Relaxed structures: V3B2

In V3B2, one V atom in 18 (12-fold site) was replaced by Ge or As. All runs used one cell of 30 atoms, in which the atoms and the lattice relaxed.

Ge substituting for V (12-fold site) in V3B2 (P4/mbm), 1 in 18, relaxed in r2SCAN:
{"group": "P4/m", "cell": {"a": 5.699, "c": 9.04}, "sites": [["B", "4j", 0.1132, 0.3982, 0], ["B", "8l", 0.1116, 0.3894, 0.3338], ["Ge", "1a", 0, 0, 0], ["V", "1c", 0.5, 0.5, 0], ["V", "2g", 0, 0, 0.3314], ["V", "2h", 0.5, 0.5, 0.3339], ["V", "4k", 0.1774, 0.6784, 0.5], ["V", "8l", 0.1796, 0.6743, 0.1688]]}

Ge substituting for V (12-fold site) in V3B2 (P4/mbm), 1 in 18, relaxed in PBEsol:
{"group": "P4/m", "cell": {"a": 5.676, "c": 8.978}, "sites": [["B", "4j", 0.1138, 0.3978, 0], ["B", "8l", 0.1119, 0.3888, 0.3337], ["Ge", "1a", 0, 0, 0], ["V", "1c", 0.5, 0.5, 0], ["V", "2g", 0, 0, 0.3319], ["V", "2h", 0.5, 0.5, 0.3342], ["V", "4k", 0.1774, 0.6784, 0.5], ["V", "8l", 0.1795, 0.6742, 0.1688]]}

Ge substituting for V (12-fold site) in V3B2 (P4/mbm), 1 in 18, relaxed in HSE06:
{"group": "P4/m", "cell": {"a": 5.665, "c": 9.002}, "sites": [["B", "4j", 0.1132, 0.3976, 0], ["B", "8l", 0.1121, 0.3894, 0.3339], ["Ge", "1a", 0, 0, 0], ["V", "1c", 0.5, 0.5, 0], ["V", "2g", 0, 0, 0.3305], ["V", "2h", 0.5, 0.5, 0.3336], ["V", "4k", 0.177, 0.6782, 0.5], ["V", "8l", 0.1796, 0.6738, 0.1688]]}

As substituting for V (12-fold site) in V3B2 (P4/mbm), 1 in 18, relaxed in r2SCAN:
{"group": "P4/m", "cell": {"a": 5.7, "c": 9.04}, "sites": [["As", "1a", 0, 0, 0], ["B", "4j", 0.1155, 0.4026, 0], ["B", "8l", 0.1117, 0.3895, 0.334], ["V", "1c", 0.5, 0.5, 0], ["V", "2g", 0, 0, 0.3319], ["V", "2h", 0.5, 0.5, 0.3335], ["V", "4k", 0.1775, 0.6783, 0.5], ["V", "8l", 0.1792, 0.6753, 0.1689]]}

As substituting for V (12-fold site) in V3B2 (P4/mbm), 1 in 18, relaxed in PBEsol:
{"group": "P4/m", "cell": {"a": 5.676, "c": 8.977}, "sites": [["As", "1a", 0, 0, 0], ["B", "4j", 0.1158, 0.4016, 0], ["B", "8l", 0.1121, 0.3889, 0.3339], ["V", "1c", 0.5, 0.5, 0], ["V", "2g", 0, 0, 0.3325], ["V", "2h", 0.5, 0.5, 0.3337], ["V", "4k", 0.1775, 0.6781, 0.5], ["V", "8l", 0.179, 0.6754, 0.1688]]}

As substituting for V (12-fold site) in V3B2 (P4/mbm), 1 in 18, relaxed in HSE06:
{"group": "P4/m", "cell": {"a": 5.663, "c": 9.002}, "sites": [["As", "1a", 0, 0, 0], ["B", "4j", 0.1153, 0.4017, 0], ["B", "8l", 0.1122, 0.3896, 0.3341], ["V", "1c", 0.5, 0.5, 0], ["V", "2g", 0, 0, 0.3306], ["V", "2h", 0.5, 0.5, 0.3331], ["V", "4k", 0.177, 0.6781, 0.5], ["V", "8l", 0.1792, 0.6748, 0.1687]]}
